Relaxed structures: Ba2Pd4AuSn3

One point defect at a time was put into Ba2Pd4AuSn3: Sn vacancy (4-fold site); Au vacancy. The perfect cell has 40 atoms. Its lattice was held, and the atoms relaxed.

Ba2Pd4AuSn3 (P-4m2), relaxed in r2SCAN+SOC:
{"group": "P-4m2", "cell": {"a": 4.726, "c": 10.774}, "sites": [["Au", "1c", 0.5, 0.5, 0.5], ["Ba", "2g", 0, 0.5, 0.7443], ["Pd", "1a", 0, 0, 0], ["Pd", "1b", 0.5, 0.5, 0], ["Pd", "2g", 0, 0.5, 0.3676], ["Sn", "1d", 0, 0, 0.5], ["Sn", "2g", 0, 0.5, 0.1169]]}

A neutral Sn vacancy (4-fold site) in Ba2Pd4AuSn3 (P-4m2), 40-atom cell, relaxed in r2SCAN:
{"group": "F222", "cell": {"a": 13.38, "b": 13.38, "c": 21.549}, "sites": [["Au", "8e", 0.2474, 0, 0.5], ["Au", "8f", 0, 0.2473, 0.5], ["Ba", "16k", 0.1172, 0.1172, 0.3842], ["Ba", "16k", 0.1252, 0.1252, 0.878], ["Pd", "4c", 0.25, 0.25, 0.25], ["Pd", "4d", 0.25, 0.25, 0.75], ["Pd", "8g", 0, 0, 0.2493], ["Pd", "8i", 0.25, 0.0019, 0.25], ["Pd", "8j", 0.0019, 0.25, 0.25], ["Pd", "16k", 0.1245, 0.1246, 0.0671], ["Pd", "16k", 0.1356, 0.1355, 0.5701], ["Sn", "4a", 0, 0, 0], ["Sn", "8h", 0.25, 0.25, 0.0044], ["Sn", "16k", 0.1251, 0.125, 0.6936], ["Sn", "16k", 0.1264, 0.1265, 0.1912]]}

A neutral Sn vacancy (4-fold site) in Ba2Pd4AuSn3 (P-4m2), 40-atom cell, relaxed in PBEsol (doubtful: it relaxed to a cell whose proportions differ from the given one's by over 8%):
{"group": "F222", "cell": {"a": 13.167, "b": 13.171, "c": 21.522}, "sites": [["Au", "8e", 0.248, 0, 0.5], ["Au", "8f", 0, 0.248, 0.5], ["Ba", "16k", 0.1173, 0.1173, 0.3842], ["Ba", "16k", 0.1255, 0.1255, 0.878], ["Pd", "4c", 0.25, 0.25, 0.25], ["Pd", "4d", 0.25, 0.25, 0.75], ["Pd", "8g", 0, 0, 0.2491], ["Pd", "8i", 0.25, 0.0019, 0.25], ["Pd", "8j", 0.002, 0.25, 0.25], ["Pd", "16k", 0.1244, 0.1244, 0.0673], ["Pd", "16k", 0.1341, 0.1341, 0.5695], ["Sn", "4a", 0, 0, 0], ["Sn", "8h", 0.25, 0.25, 0.0043], ["Sn", "16k", 0.125, 0.125, 0.6925], ["Sn", "16k", 0.1265, 0.1264, 0.1901]]}

A neutral Sn vacancy (4-fold site) in Ba2Pd4AuSn3 (P-4m2), 40-atom cell, relaxed in r2SCAN+SOC:
{"group": "I-4m2", "cell": {"a": 9.452, "c": 21.548}, "sites": [["Au", "8g", 0.2478, 0.2478, 0.5], ["Ba", "8i", 0, 0.2345, 0.6156], ["Ba", "8i", 0, 0.2504, 0.122], ["Pd", "2c", 0, 0.5, 0.25], ["Pd", "2d", 0, 0.5, 0.75], ["Pd", "4e", 0, 0, 0.2494], ["Pd", "8h", 0.2482, 0.2518, 0.75], ["Pd", "8i", 0, 0.249, 0.9331], ["Pd", "8i", 0, 0.2703, 0.4305], ["Sn", "2a", 0, 0, 0], ["Sn", "4f", 0, 0.5, 0.5044], ["Sn", "8i", 0, 0.2501, 0.3066], ["Sn", "8i", 0, 0.2529, 0.8089]]}

A neutral Au vacancy in Ba2Pd4AuSn3 (P-4m2), 40-atom cell, relaxed in r2SCAN:
{"group": "I-4m2", "cell": {"a": 9.461, "c": 21.549}, "sites": [["Au", "2c", 0, 0.5, 0.25], ["Au", "4e", 0, 0, 0.2518], ["Ba", "8i", 0, 0.2483, 0.1279], ["Ba", "8i", 0, 0.253, 0.629], ["Pd", "2a", 0, 0, 0], ["Pd", "2b", 0, 0, 0.5], ["Pd", "4f", 0, 0.5, 0.5001], ["Pd", "8g", 0.2496, 0.2496, 0.5], ["Pd", "8i", 0, 0.2493, 0.8156], ["Pd", "8i", 0, 0.252, 0.3169], ["Sn", "8h", 0.2496, 0.2504, 0.25], ["Sn", "8i", 0, 0.2498, 0.4416], ["Sn", "8i", 0, 0.2504, 0.9416]]}

A neutral Au vacancy in Ba2Pd4AuSn3 (P-4m2), 40-atom cell, relaxed in PBEsol (doubtful: it relaxed to a cell whose proportions differ from the given one's by over 8%):
{"group": "F222", "cell": {"a": 13.167, "b": 13.171, "c": 21.522}, "sites": [["Au", "4c", 0.25, 0.25, 0.25], ["Au", "8g", 0, 0, 0.2487], ["Ba", "16k", 0.1242, 0.1242, 0.3723], ["Ba", "16k", 0.1263, 0.1263, 0.8711], ["Pd", "4a", 0, 0, 0], ["Pd", "4b", 0, 0, 0.5], ["Pd", "8e", 0.2498, 0, 0.5], ["Pd", "8f", 0, 0.2498, 0.5], ["Pd", "8h", 0.25, 0.25, 0.5004], ["Pd", "16k", 0.1256, 0.1256, 0.6847], ["Pd", "16k", 0.1259, 0.1259, 0.1827], ["Sn", "8i", 0.25, 0.0009, 0.25], ["Sn", "8j", 0.0009, 0.25, 0.25], ["Sn", "16k", 0.125, 0.125, 0.0591], ["Sn", "16k", 0.1252, 0.1252, 0.5599]]}

A neutral Au vacancy in Ba2Pd4AuSn3 (P-4m2), 40-atom cell, relaxed in r2SCAN+SOC:
{"group": "I-4m2", "cell": {"a": 9.452, "c": 21.548}, "sites": [["Au", "2c", 0, 0.5, 0.25], ["Au", "4e", 0, 0, 0.252], ["Ba", "8i", 0, 0.2483, 0.1279], ["Ba", "8i", 0, 0.2528, 0.629], ["Pd", "2a", 0, 0, 0], ["Pd", "2b", 0, 0, 0.5], ["Pd", "4f", 0, 0.5, 0.5001], ["Pd", "8g", 0.2496, 0.2496, 0.5], ["Pd", "8i", 0, 0.2484, 0.8154], ["Pd", "8i", 0, 0.2522, 0.3166], ["Sn", "8h", 0.2495, 0.2505, 0.25], ["Sn", "8i", 0, 0.2498, 0.4415], ["Sn", "8i", 0, 0.2504, 0.9414]]}
